Relaxed structures: IrMoO5

In IrMoO5, one Mo atom in 4 was replaced by V, Nb or Ta. All runs used one cell of 28 atoms, in which the atoms and the lattice relaxed.

IrMoO5 (Amm2), relaxed in r2SCAN:
{"group": "Amm2", "cell": {"a": 3.749, "b": 3.909, "c": 12.355}, "sites": [["Ir", "2a", 0, 0, 0.3478], ["Mo", "2a", 0, 0, 0.6477], ["O", "2a", 0, 0, 0.1827], ["O", "2a", 0, 0, 0.5045], ["O", "2a", 0, 0, 0.8151], ["O", "2b", 0.5, 0, 0.3482], ["O", "2b", 0.5, 0, 0.6539]]}

IrMoO5 (Amm2), relaxed in HSE06:
{"group": "Amm2", "cell": {"a": 3.723, "b": 3.899, "c": 12.281}, "sites": [["Ir", "2a", 0, 0, 0.1529], ["Mo", "2a", 0, 0, 0.8521], ["O", "2a", 0, 0, 0.3179], ["O", "2a", 0, 0, 0.6852], ["O", "2a", 0, 0, 0.9943], ["O", "2b", 0.5, 0, 0.1516], ["O", "2b", 0.5, 0, 0.846]]}

V substituting for Mo in IrMoO5 (Amm2), 1 in 4, relaxed in r2SCAN:
28
Lattice="-1.8908 3.7224 6.174 -1.8908 -3.7224 6.174 7.7669 0 -0.0622" pbc="T T T"
O 2.918 0 0.806
O 6.803 0 0.761
Ir 0.983 0 1.231
Ir 4.861 0 1.172
O 4.879 0 3.098
O 0.998 0 3.169
O 4.899 -1.868 4.944
V 1.01 0 4.85
Mo 4.896 0 4.867
O 4.899 1.868 4.944
O 1.009 -1.854 4.979
O 1.009 1.854 4.979
O -0.921 0 5.325
O 2.95 0 5.293
O 1.028 0 6.915
O 4.911 0 6.918
O 2.974 -1.859 7.348
Ir -0.88 0 7.343
Ir 2.943 0 7.308
O 2.974 1.859 7.348
O -0.912 -1.86 7.384
O -0.912 1.86 7.384
O -0.871 0 9.288
O 2.969 0 9.259
Mo 3.007 0 11.023
Mo -0.881 0 11.054
O -2.823 0 11.526
O 1.072 0 11.485

V substituting for Mo in IrMoO5 (Amm2), 1 in 4, relaxed in PBEsol:
28
Lattice="-1.8864 3.7186 6.1578 -1.8864 -3.7186 6.1578 7.7478 0 -0.0624" pbc="T T T"
O 2.911 0 0.803
O 6.786 0 0.757
Ir 0.982 0 1.231
Ir 4.849 0 1.173
O 4.867 0 3.083
O 0.996 0 3.153
V 1.007 0 4.842
O 4.886 -1.865 4.924
Mo 4.884 0 4.859
O 4.886 1.865 4.924
O 1.007 -1.849 4.961
O 1.007 1.849 4.961
O -0.916 0 5.316
O 2.94 0 5.284
O 1.025 0 6.897
O 4.899 0 6.901
O 2.97 -1.858 7.327
Ir -0.879 0 7.33
Ir 2.936 0 7.295
O 2.97 1.858 7.327
O -0.914 -1.858 7.362
O -0.914 1.858 7.362
O 2.962 0 9.227
O -0.871 0 9.257
Mo -0.879 0 11.031
Mo 2.999 0 10.999
O -2.816 0 11.5
O 1.068 0 11.458

V substituting for Mo in IrMoO5 (Amm2), 1 in 4, relaxed in HSE06:
28
Lattice="-1.8855 3.6958 6.1442 -1.8855 -3.6958 6.1442 7.7423 0 -0.0628" pbc="T T T"
O 2.91 0 0.796
O 6.781 0 0.753
Ir 0.978 0 1.212
Ir 4.848 0 1.158
O 4.865 0 3.096
O 0.993 0 3.167
V 1.005 0 4.819
Mo 4.881 0 4.842
O 4.883 -1.855 4.922
O 4.883 1.855 4.922
O 1.005 -1.841 4.954
O 1.005 1.841 4.954
O -0.919 0 5.294
O 2.941 0 5.261
O 1.024 0 6.883
O 4.896 0 6.881
O 2.96 -1.844 7.313
Ir -0.877 0 7.3
Ir 2.932 0 7.264
O 2.96 1.844 7.313
O -0.905 -1.844 7.352
O -0.905 1.844 7.352
O 2.957 0 9.229
O -0.868 0 9.258
Mo -0.879 0 11.004
Mo 2.995 0 10.97
O 1.068 0 11.424
O -2.817 0 11.465

Nb substituting for Mo in IrMoO5 (Amm2), 1 in 4, relaxed in r2SCAN:
28
Lattice="-1.903 3.7532 6.2341 -1.903 -3.7532 6.2341 7.8137 0 -0.0638" pbc="T T T"
O 6.843 0 0.733
O 2.938 0 0.792
Ir 0.993 0 1.175
Ir 4.888 0 1.178
O 1.009 0 3.109
O 4.906 0 3.128
Nb 1.021 0 4.918
Mo 4.924 0 4.901
O 4.921 -1.878 4.978
O 4.921 1.878 4.978
O 1.021 -1.917 5.056
O 1.021 1.917 5.056
O -0.962 0 5.41
O 3.006 0 5.391
O 4.941 0 6.98
O 1.036 0 7.065
O -0.924 -1.881 7.43
O 3.001 -1.877 7.433
Ir -0.912 0 7.444
Ir 2.987 0 7.425
O -0.924 1.881 7.43
O 3.001 1.877 7.433
O -0.894 0 9.384
O 2.992 0 9.365
Mo 3.016 0 11.135
Mo -0.894 0 11.152
O -2.836 0 11.579
O 1.067 0 11.606

Nb substituting for Mo in IrMoO5 (Amm2), 1 in 4, relaxed in PBEsol:
28
Lattice="-1.8954 3.7485 6.2174 -1.8954 -3.7485 6.2174 7.7926 0 -0.0606" pbc="T T T"
O 6.824 0 0.736
O 2.931 0 0.788
Ir 0.99 0 1.174
Ir 4.874 0 1.184
O 1.001 0 3.095
O 4.889 0 3.115
Nb 1.014 0 4.908
Mo 4.907 0 4.896
O 1.026 -1.911 5.035
O 4.913 -1.876 4.961
O 1.026 1.911 5.035
O 4.913 1.876 4.961
O -0.958 0 5.401
O 2.999 0 5.385
O 1.035 0 7.047
O 4.929 0 6.964
O -0.921 -1.878 7.408
O 2.996 -1.875 7.415
Ir -0.906 0 7.43
Ir 2.979 0 7.413
O -0.921 1.878 7.408
O 2.996 1.875 7.415
O 2.989 0 9.335
O -0.888 0 9.353
Mo -0.883 0 11.128
Mo 3.016 0 11.112
O -2.822 0 11.551
O 1.072 0 11.583

Nb substituting for Mo in IrMoO5 (Amm2), 1 in 4, relaxed in HSE06:
28
Lattice="-1.8975 3.7285 6.1986 -1.8975 -3.7285 6.1986 7.7921 0 -0.0631" pbc="T T T"
O 6.825 0 0.728
O 2.93 0 0.789
Ir 0.992 0 1.165
Ir 4.873 0 1.163
O 1.009 0 3.101
O 4.894 0 3.126
Nb 1.021 0 4.893
Mo 4.914 0 4.876
O 1.02 -1.912 5.028
O 4.908 -1.867 4.95
O 1.02 1.912 5.028
O 4.908 1.867 4.95
O -0.961 0 5.37
O 3.003 0 5.354
O 4.928 0 6.936
O 1.034 0 7.022
O -0.919 -1.87 7.389
O 2.991 -1.864 7.391
Ir -0.91 0 7.392
Ir 2.98 0 7.374
O -0.919 1.87 7.389
O 2.991 1.864 7.391
O -0.893 0 9.343
O 2.981 0 9.327
Mo -0.897 0 11.088
Mo 3.004 0 11.073
O -2.83 0 11.507
O 1.066 0 11.534

Ta substituting for Mo in IrMoO5 (Amm2), 1 in 4, relaxed in r2SCAN:
28
Lattice="-1.9034 3.7535 6.2308 -1.9034 -3.7535 6.2308 7.8137 0 -0.0643" pbc="T T T"
O 6.843 0 0.733
O 2.939 0 0.793
Ir 0.994 0 1.176
Ir 4.887 0 1.178
O 1.01 0 3.109
O 4.908 0 3.126
Ta 1.023 0 4.928
Mo 4.926 0 4.898
O 4.92 -1.876 4.975
O 4.92 1.876 4.975
O 1.021 -1.919 5.053
O 1.021 1.919 5.053
O -0.95 0 5.401
O 2.995 0 5.383
O 4.941 0 6.974
O 1.036 0 7.059
O -0.924 -1.883 7.422
O 3 -1.877 7.428
Ir -0.915 0 7.441
Ir 2.989 0 7.422
O -0.924 1.883 7.422
O 3 1.877 7.428
O -0.901 0 9.379
O 2.993 0 9.36
Mo -0.899 0 11.146
Mo 3.014 0 11.131
O -2.836 0 11.57
O 1.064 0 11.599

Ta substituting for Mo in IrMoO5 (Amm2), 1 in 4, relaxed in PBEsol:
28
Lattice="-1.8964 3.7497 6.2162 -1.8964 -3.7497 6.2162 7.7955 0 -0.0609" pbc="T T T"
O 6.827 0 0.735
O 2.932 0 0.788
Ir 0.991 0 1.172
Ir 4.875 0 1.184
O 1.004 0 3.095
O 4.891 0 3.115
Ta 1.017 0 4.919
Mo 4.91 0 4.895
O 1.026 -1.915 5.036
O 4.915 -1.875 4.961
O 1.026 1.915 5.036
O 4.915 1.875 4.961
O -0.947 0 5.395
O 2.991 0 5.38
O 1.035 0 7.046
O 4.931 0 6.961
O -0.921 -1.88 7.402
O 2.997 -1.875 7.413
Ir -0.91 0 7.429
Ir 2.983 0 7.414
O -0.921 1.88 7.402
O 2.997 1.875 7.413
O 2.993 0 9.335
O -0.893 0 9.352
Mo -0.886 0 11.127
Mo 3.016 0 11.112
O -2.823 0 11.545
O 1.07 0 11.58

Ta substituting for Mo in IrMoO5 (Amm2), 1 in 4, relaxed in HSE06:
28
Lattice="-1.8978 3.7303 6.1995 -1.8978 -3.7303 6.1995 7.795 0 -0.0626" pbc="T T T"
O 6.828 0 0.728
O 2.931 0 0.791
Ir 0.994 0 1.164
Ir 4.874 0 1.163
O 1.012 0 3.098
O 4.896 0 3.127
Ta 1.025 0 4.907
Mo 4.918 0 4.876
O 1.023 -1.918 5.032
O 4.91 -1.865 4.951
O 1.023 1.918 5.032
O 4.91 1.865 4.951
O -0.951 0 5.368
O 2.998 0 5.354
O 4.931 0 6.935
O 1.035 0 7.024
O -0.919 -1.873 7.385
O 2.993 -1.866 7.393
Ir -0.913 0 7.394
Ir 2.986 0 7.379
O -0.919 1.873 7.385
O 2.993 1.866 7.393
O -0.902 0 9.344
O 2.984 0 9.33
Mo -0.904 0 11.088
Mo 3.002 0 11.077
O -2.831 0 11.503
O 1.065 0 11.537
